Relaxed structures: Sb2S3

Sheets with different numbers of (001) layers were taken from layered Sb2S3, stacked as in the bulk. Each sheet stands free in vacuum, and its atoms and in-plane lattice relaxed.

Sb2S3 (C2/m), relaxed in PBE+D3(BJ) (GPAW):
{"group": "C2/m", "cell": {"a": 13.999, "b": 3.793, "c": 8.972, "beta": 95.6}, "sites": [["S", "4i", 0.0668, 0.5, 0.356], ["S", "4i", 0.1441, 0.5, 0.9938], ["S", "4i", 0.1612, 0, 0.6521], ["Sb", "4i", 0.0145, 0, 0.7949], ["Sb", "4i", 0.2371, 0, 0.1946]]}
